Computed properties of Cd2SnMg2Se5 (I4mm)

Cd2SnMg2Se5 was built from Pb2SnHg2Se5 (I4mm; itself made from Pb4SnS5 by substitution) by replacing Hg by Mg, then replacing Pb by Cd.

We optimised the atoms and lattice with plane-wave r2SCAN in VASP, keeping the symmetry. For comparison we relaxed it with PBEsol (VASP) and the machine-learned potential MACE-MPA-0.

Computing times, on virtual CPUs of a shared Intel Xeon server
Method | k-points | One run
r2SCAN (VASP) | 7×7×7 | 2.8 min on 4 CPUs
PBEsol (VASP) | 7×7×7 | 3.2 min on 1 CPU
r2SCAN-L (VASP) | 7×7×7 | 3.4 min on 2 CPUs
r2SCAN+rVV10 (VASP) | 7×7×7 | 16 min on 2 CPUs
HSE06 (VASP) | 8×8×8 | 85 min on 16 CPUs
MACE-MPA-0 | n/a | under 1 s on 1 CPU
One run is the wall time to compute the 10-atom cell from scratch, at fixed geometry with those k-points, plus any analysis of its bands, orbitals and charges, which differs between methods. HSE06 (VASP) takes its exact exchange from every second k-point along each axis.

The density of states is a broadened average over interpolated bands, and can be 20% or more from the value at the Fermi level itself.

data_Cd2SnMg2Se5
_symmetry_space_group_name_H-M 'I4mm'
_symmetry_Int_Tables_number 107
_cell_length_a 4.02
_cell_length_b 4.02
_cell_length_c 28.478
_cell_angle_alpha 90
_cell_angle_beta 90
_cell_angle_gamma 90
loop_
_atom_site_label
_atom_site_fract_x
_atom_site_fract_y
_atom_site_fract_z
Se1 0 0 0.5049
Se2 0 0 0.2979
Se3 0 0 0.8946
Se4 0 0 0.102
Se5 0 0 0.6996
Sn1 0 0 0.0011
Mg1 0 0 0.6043
Mg2 0 0 0.7975
Cd1 0 0 0.2011
Cd2 0 0 0.3969

Property | r2SCAN | PBEsol | MACE-MPA-0
Formation energy (eV/atom) | −0.887 | −0.755 | −0.748
Volume per atom (Å³) | 23.01 | 22.48 | 23.53
Bulk modulus (GPa) | n/a | n/a | 55
Density of states at E_F (states/eV per atom) | 0.09 | 0.15 | n/a

It has no band gap in r2SCAN, and the states at the Fermi level are mainly Se p and Sn s. It has none in HSE06 either.

At 0 K, MACE-MPA-0 finds no imaginary vibration in a supercell of 40 atoms.